Relaxed structures: CaWO4

One point defect at a time was put into CaWO4: O vacancy; W vacancy; W interstitial. The perfect cell has 24 atoms. Its lattice was held, and the atoms relaxed.

A neutral O vacancy in CaWO4 (C2/c), 24-atom cell, relaxed in r2SCAN (VASP):
23
Lattice="5.6806 -3.7179 -0.0003 5.6806 3.7179 0.0003 0 0.0006 7.4357" pbc="T T T"
O 5.22 2.504 0.516
O 2.393 -0.55 0.607
W 7.101 -2.787 0.928
Ca 7.092 0.933 0.914
O 8.103 -1.332 1.248
O 5.212 -0.56 1.378
O 6.099 -3.069 2.393
O 8.947 1.242 2.402
W 4.194 -0.991 2.804
Ca 4.288 2.754 2.787
O 3.216 0.476 3.172
O 6.23 1.371 3.182
O 5.116 -1.332 4.302
O 8.176 -0.573 4.324
Ca 7.058 -2.737 4.635
W 7.142 0.869 4.636
O 5.273 3.124 5.051
O 6.169 0.666 6.132
O 3.285 1.277 6.164
Ca 4.291 -0.911 6.548
W 9.917 -0.932 6.475
O 8.945 0.562 6.772
O 6.135 -2.411 6.897

A neutral O vacancy in CaWO4 (C2/c), 24-atom cell, relaxed in PBEsol (VASP):
23
Lattice="5.6244 -3.7016 -0.0007 5.6244 3.7016 0.0007 0 0.0014 7.4016" pbc="T T T"
O 5.169 2.507 0.51
O 2.38 -0.565 0.618
W 1.408 0.926 0.923
Ca 7.019 0.927 0.913
O 8.035 -1.312 1.221
O 5.158 -0.562 1.376
O 6.027 -3.052 2.39
O 8.844 1.206 2.41
W 4.133 -0.991 2.805
Ca 4.251 2.732 2.769
O 3.174 0.502 3.147
O 6.188 1.363 3.182
O 5.082 -1.306 4.292
O 8.123 -0.594 4.318
Ca 6.99 -2.736 4.611
W 7.118 0.874 4.627
O 5.226 3.11 5.02
O 6.112 0.686 6.101
O 3.239 1.251 6.141
W 9.799 -0.925 6.434
Ca 4.24 -0.907 6.515
O 8.821 0.583 6.697
O 6.059 -2.403 6.858

A neutral W vacancy in CaWO4 (C2/c), 24-atom cell, relaxed in r2SCAN (VASP):
23
Lattice="5.6806 -3.7179 -0.0003 5.6806 3.7179 0.0003 0 0.0006 7.4357" pbc="T T T"
W 1.925 0.978 0.183
O 2.491 -0.676 0.646
Ca 7.11 0.866 1.094
O 7.833 -1.352 1.3
O 5.176 -0.53 1.409
O 5.696 2.608 1.502
O 0.213 0.128 1.955
O 8.891 1.266 2.455
W 4.107 -0.929 2.788
Ca 9.513 -0.929 2.788
O 3.21 0.593 3.122
O 5.893 1.731 3.622
O 5.696 2.97 4.075
O 5.176 -1.328 4.168
O 7.833 -0.507 4.276
Ca 7.11 -2.724 4.483
O 2.491 -1.182 4.931
W 7.605 0.881 5.394
O 6.09 0.746 6.348
O 3.094 1.228 6.307
Ca 4.379 -0.929 6.506
O 6.09 -2.603 6.664
O 8.775 0.632 6.705

A neutral W vacancy in CaWO4 (C2/c), 24-atom cell, relaxed in PBEsol (VASP):
23
Lattice="5.6244 -3.7016 -0.0007 5.6244 3.7016 0.0007 0 0.0014 7.4016" pbc="T T T"
W 1.883 0.947 0.225
O 2.487 -0.709 0.665
Ca 7.07 0.831 1.036
O 7.749 -1.349 1.314
O 5.134 -0.536 1.402
O 5.659 2.522 1.513
O 0.216 0.085 1.88
O 8.793 1.237 2.452
W 4.051 -0.925 2.775
Ca 9.428 -0.925 2.775
O 3.169 0.614 3.1
O 5.841 1.767 3.671
O 5.659 3.031 4.039
O 5.134 -1.314 4.149
O 7.749 -0.501 4.237
Ca 7.07 -2.681 4.515
O 2.487 -1.141 4.886
W 7.507 0.905 5.327
O 6.003 0.76 6.302
O 3.054 1.21 6.31
Ca 4.321 -0.924 6.476
O 8.678 0.644 6.644
O 6.003 -2.608 6.651

A neutral W interstitial in CaWO4 (C2/c), 24-atom cell, relaxed in r2SCAN (VASP):
25
Lattice="5.6806 -3.7179 -0.0003 5.6806 3.7179 0.0003 0 0.0006 7.4357" pbc="T T T"
O 5.394 2.772 0.63
O 2.352 -0.461 0.673
W 6.916 -2.788 0.929
Ca 7.22 0.93 0.93
O 8.032 -1.398 1.186
O 5.394 -0.913 1.229
O 6.106 -2.972 2.561
O 9.002 1.243 2.564
Ca 4.267 2.56 2.563
W 4.496 -0.988 2.867
O 6.021 0.938 2.992
O 3.396 0.389 3.116
O 7.944 -0.594 4.391
O 5.214 -1.203 4.647
Ca 1.513 0.93 4.647
W 6.83 0.93 4.647
W 9.347 0.93 4.647
O 5.214 3.063 4.648
O 2.263 -1.264 4.904
O 3.396 1.47 6.179
O 6.021 0.921 6.302
W 4.496 2.847 6.428
O 6.106 -2.604 6.733
Ca 4.267 -0.701 6.731
O 9.002 0.616 6.73

A neutral W interstitial in CaWO4 (C2/c), 24-atom cell, relaxed in PBEsol (VASP):
25
Lattice="5.6244 -3.7016 -0.0007 5.6244 3.7016 0.0007 0 0.0014 7.4016" pbc="T T T"
O 2.318 -0.454 0.698
O 5.341 2.807 0.711
W 6.8 -2.776 0.925
Ca 7.173 0.926 0.925
O 5.341 -0.956 1.14
O 7.942 -1.397 1.152
O 6.031 -2.856 2.6
O 8.926 1.218 2.56
Ca 4.179 2.505 2.57
W 4.512 -1.008 2.839
O 5.945 0.86 2.952
O 3.372 0.345 3.094
O 7.868 -0.587 4.391
Ca 1.511 0.926 4.626
W 6.744 0.926 4.626
W 9.269 0.926 4.626
O 5.168 3.046 4.594
O 5.168 -1.193 4.658
O 2.244 -1.262 4.861
O 3.372 1.508 6.159
O 5.945 0.992 6.3
W 4.512 2.861 6.413
O 6.031 -2.694 6.651
Ca 4.179 -0.653 6.682
O 8.926 0.635 6.692
